Relaxed structures: SbSeI

Biaxial strain was applied to SbSeI in the (001) plane. Positive strain is tensile. The atoms and the rest of the lattice relaxed, so that the only stress is the imposed one.

SbSeI (Pnma), relaxed in r2SCAN+D3(BJ) (VASP):
{"group": "Pnma", "cell": {"a": 8.836, "b": 4.139, "c": 10.525}, "sites": [["I", "4c", 0.0163, 0.75, 0.6749], ["Sb", "4c", 0.1142, 0.75, 0.1297], ["Se", "4c", 0.1646, 0.25, 0.9548]]}

SbSeI (Pnma), relaxed in rev-vdW-DF2 (Quantum ESPRESSO):
{"group": "Pnma", "cell": {"a": 8.776, "b": 4.153, "c": 10.559}, "sites": [["I", "4c", 0.0168, 0.75, 0.6737], ["Sb", "4c", 0.1191, 0.75, 0.1286], ["Se", "4c", 0.1675, 0.25, 0.9523]]}

SbSeI (Pnma), relaxed in LDA (VASP):
{"group": "Pnma", "cell": {"a": 8.475, "b": 4.074, "c": 10.258}, "sites": [["I", "4c", 0.0178, 0.75, 0.6718], ["Sb", "4c", 0.1262, 0.75, 0.1297], ["Se", "4c", 0.1699, 0.25, 0.9499]]}

SbSeI (Pnma), +0.75% biaxial strain in the (001) plane, relaxed in r2SCAN+D3(BJ) (VASP):
{"group": "Pnma", "cell": {"a": 8.902, "b": 4.17, "c": 10.456}, "sites": [["I", "4c", 0.0155, 0.75, 0.674], ["Sb", "4c", 0.113, 0.75, 0.1303], ["Se", "4c", 0.1634, 0.25, 0.955]]}

SbSeI (Pnma), +0.75% biaxial strain in the (001) plane, relaxed in rev-vdW-DF2 (Quantum ESPRESSO):
{"group": "Pnma", "cell": {"a": 8.844, "b": 4.184, "c": 10.483}, "sites": [["I", "4c", 0.0162, 0.75, 0.6727], ["Sb", "4c", 0.1177, 0.75, 0.1294], ["Se", "4c", 0.1662, 0.25, 0.9526]]}

SbSeI (Pnma), +0.75% biaxial strain in the (001) plane, relaxed in LDA (VASP):
{"group": "Pnma", "cell": {"a": 8.537, "b": 4.104, "c": 10.18}, "sites": [["I", "4c", 0.0172, 0.75, 0.6707], ["Sb", "4c", 0.1249, 0.75, 0.1306], ["Se", "4c", 0.1685, 0.25, 0.9502]]}

SbSeI (Pnma), +1.5% biaxial strain in the (001) plane, relaxed in r2SCAN+D3(BJ) (VASP):
{"group": "Pnma", "cell": {"a": 8.968, "b": 4.201, "c": 10.389}, "sites": [["I", "4c", 0.0146, 0.75, 0.6733], ["Sb", "4c", 0.1118, 0.75, 0.1309], ["Se", "4c", 0.1621, 0.25, 0.9552]]}

SbSeI (Pnma), +1.5% biaxial strain in the (001) plane, relaxed in rev-vdW-DF2 (Quantum ESPRESSO):
{"group": "Pnma", "cell": {"a": 8.91, "b": 4.216, "c": 10.414}, "sites": [["I", "4c", 0.0156, 0.75, 0.6718], ["Sb", "4c", 0.1162, 0.75, 0.1301], ["Se", "4c", 0.165, 0.25, 0.953]]}

SbSeI (Pnma), +1.5% biaxial strain in the (001) plane, relaxed in LDA (VASP):
{"group": "Pnma", "cell": {"a": 8.6, "b": 4.134, "c": 10.106}, "sites": [["I", "4c", 0.0167, 0.75, 0.6697], ["Sb", "4c", 0.1234, 0.75, 0.1314], ["Se", "4c", 0.1673, 0.25, 0.9506]]}

SbSeI (Pnma), +2.25% biaxial strain in the (001) plane, relaxed in r2SCAN+D3(BJ) (VASP):
{"group": "Pnma", "cell": {"a": 9.035, "b": 4.232, "c": 10.324}, "sites": [["I", "4c", 0.0138, 0.75, 0.6726], ["Sb", "4c", 0.1106, 0.75, 0.1313], ["Se", "4c", 0.1609, 0.25, 0.9554]]}

SbSeI (Pnma), +2.25% biaxial strain in the (001) plane, relaxed in rev-vdW-DF2 (Quantum ESPRESSO):
{"group": "Pnma", "cell": {"a": 8.976, "b": 4.247, "c": 10.346}, "sites": [["I", "4c", 0.0148, 0.75, 0.671], ["Sb", "4c", 0.1148, 0.75, 0.1308], ["Se", "4c", 0.1638, 0.25, 0.9533]]}

SbSeI (Pnma), +2.25% biaxial strain in the (001) plane, relaxed in LDA (VASP):
{"group": "Pnma", "cell": {"a": 8.664, "b": 4.165, "c": 10.036}, "sites": [["I", "4c", 0.0161, 0.75, 0.6687], ["Sb", "4c", 0.1219, 0.75, 0.1322], ["Se", "4c", 0.166, 0.25, 0.9509]]}

SbSeI (Pnma), +2.25% biaxial strain in the (001) plane, other dimensions held, relaxed in r2SCAN+D3(BJ) (VASP):
{"group": "Pnma", "cell": {"a": 9.035, "b": 4.232, "c": 10.525}, "sites": [["I", "4c", 0.0163, 0.75, 0.6765], ["Sb", "4c", 0.1083, 0.75, 0.1303], ["Se", "4c", 0.1619, 0.25, 0.9579]]}

SbSeI (Pnma), +2.25% biaxial strain in the (001) plane, other dimensions held, relaxed in rev-vdW-DF2 (Quantum ESPRESSO):
{"group": "Pnma", "cell": {"a": 8.976, "b": 4.247, "c": 10.561}, "sites": [["I", "4c", 0.0174, 0.75, 0.6751], ["Sb", "4c", 0.1123, 0.75, 0.1298], ["Se", "4c", 0.165, 0.25, 0.9561]]}

SbSeI (Pnma), +2.25% biaxial strain in the (001) plane, other dimensions held, relaxed in LDA (VASP):
{"group": "Pnma", "cell": {"a": 8.664, "b": 4.165, "c": 10.26}, "sites": [["I", "4c", 0.0195, 0.75, 0.6731], ["Sb", "4c", 0.119, 0.75, 0.1312], ["Se", "4c", 0.1674, 0.25, 0.9541]]}
